Relaxed structures: Ga4AlAs5

One point defect at a time was put into Ga4AlAs5: Ga vacancy (site 1 of 4); As vacancy (site 4 of 5). The perfect cell has 40 atoms. Its lattice was held, and the atoms relaxed.

Ga4AlAs5 (R3m), relaxed in PBEsol:
{"group": "R3m", "cell": {"a": 4.005, "c": 49.025}, "sites": [["Al", "3a", 0, 0, 0.4001], ["As", "3a", 0, 0, 0.1501], ["As", "3a", 0, 0, 0.3499], ["As", "3a", 0, 0, 0.55], ["As", "3a", 0, 0, 0.75], ["As", "3a", 0, 0, 0.9499], ["Ga", "3a", 0, 0, 0.2001], ["Ga", "3a", 0, 0, 0.6], ["Ga", "3a", 0, 0, 0.8001], ["Ga", "3a", 0, 0, 0.9999]]}

A neutral Ga vacancy (site 1 of 4) in Ga4AlAs5 (R3m), 40-atom cell, relaxed in PBEsol:
{"group": "R3m", "cell": {"a": 8.009, "c": 49.025}, "sites": [["Al", "3a", 0, 0, 0.8995], ["Al", "9b", 0.1679, 0.3359, 0.2313], ["As", "3a", 0, 0, 0.0501], ["As", "3a", 0, 0, 0.2483], ["As", "3a", 0, 0, 0.4574], ["As", "3a", 0, 0, 0.6508], ["As", "3a", 0, 0, 0.8493], ["As", "9b", 0.0013, 0.5007, 0.2495], ["As", "9b", 0.0015, 0.5007, 0.4502], ["As", "9b", 0.0028, 0.5014, 0.051], ["As", "9b", 0.1672, 0.3345, 0.9831], ["As", "9b", 0.1797, 0.3594, 0.181], ["Ga", "3a", 0, 0, 0.1005], ["Ga", "3a", 0, 0, 0.2986], ["Ga", "3a", 0, 0, 0.7013], ["Ga", "9b", 0.0012, 0.5006, 0.2997], ["Ga", "9b", 0.0125, 0.5063, 0.1017], ["Ga", "9b", 0.1671, 0.3341, 0.0333], ["Ga", "9b", 0.1699, 0.3398, 0.8338]]}

A neutral As vacancy (site 4 of 5) in Ga4AlAs5 (R3m), 40-atom cell, spin-polarized, relaxed in PBEsol:
{"group": "R3m", "cell": {"a": 8.009, "c": 49.025}, "sites": [["Al", "3a", 0, 0, 0.9001], ["Al", "9b", 0.0102, 0.5051, 0.9028], ["As", "3a", 0, 0, 0.0474], ["As", "3a", 0, 0, 0.4518], ["As", "3a", 0, 0, 0.6501], ["As", "3a", 0, 0, 0.8498], ["As", "9b", 0.0011, 0.5005, 0.0501], ["As", "9b", 0.0064, 0.5032, 0.8521], ["As", "9b", 0.1676, 0.3352, 0.5843], ["As", "9b", 0.1679, 0.3358, 0.7832], ["As", "9b", 0.1744, 0.3488, 0.9813], ["Ga", "3a", 0, 0, 0.0982], ["Ga", "3a", 0, 0, 0.2878], ["Ga", "3a", 0, 0, 0.5029], ["Ga", "3a", 0, 0, 0.7001], ["Ga", "9b", 0.0021, 0.5011, 0.1004], ["Ga", "9b", 0.1674, 0.3349, 0.8334], ["Ga", "9b", 0.1691, 0.3383, 0.6345], ["Ga", "9b", 0.1698, 0.3396, 0.0319]]}
